Computed properties of MnFeCoNi9 (Amm2)

MnFeCoNi9 was modelled from MnFePtNi9 (Amm2; itself made from Ni3Fe by substitution) by replacing Pt by Co.

The geometry is from PBEsol (VASP, 500 eV cutoff) under symmetry constraints. Values from the machine-learned potential PET-OMat-S follow a separate relaxation.

Computing times, on virtual CPUs of a shared server
Method | k-points | One run
PBEsol (VASP) | 8×6×6 | 4.1 min on 16 CPUs
PET-OMat-S | n/a | under 1 s on 1 CPU
One run is the wall time to compute the 12-atom cell from scratch, at fixed geometry with those k-points, plus any analysis of its bands, orbitals and charges, which differs between methods.

The density of states is a broadened average over interpolated bands, and can be 20% or more from the value at the Fermi level itself. The formation energy's elemental references include antiferromagnetic fcc Mn. The spins were started parallel, and another order may lie lower.

Property | Method and value
Formation energy (eV/atom) | PBEsol gives −0.045, PET-OMat-S gives −0.064
Spin moment per atom (μB) | PBEsol gives 1.13
Volume per atom (Å³) | PBEsol gives 10.63, PET-OMat-S gives 11.05
Bulk modulus (GPa) | PET-OMat-S gives 177
Density of states within 0.4 eV of E_F (states/eV per atom) | PBEsol gives 1.09

It has no band gap in PBEsol, and the states at the Fermi level are mainly Ni d and Co d.

At 0 K, PET-OMat-S finds no imaginary vibration in a supercell of 24 atoms.

The crystal is orthorhombic (Amm2). Its primitive cell in extended XYZ format, in Å:
12
Lattice="0 3.4885 0 -2.4697 0 7.4063 2.4697 0 7.4063" pbc="T T T"
Mn 0 0 9.878
Fe 0 0 4.929
Ni 0 0 2.454
Ni 1.254 1.744 8.616
Ni -1.254 1.744 8.616
Ni 0 0 12.377
Ni 1.223 1.744 3.72
Ni -1.223 1.744 3.72
Ni 0 0 7.387
Ni -1.243 1.744 6.18
Ni 1.243 1.744 6.18
Co 0 0 0.007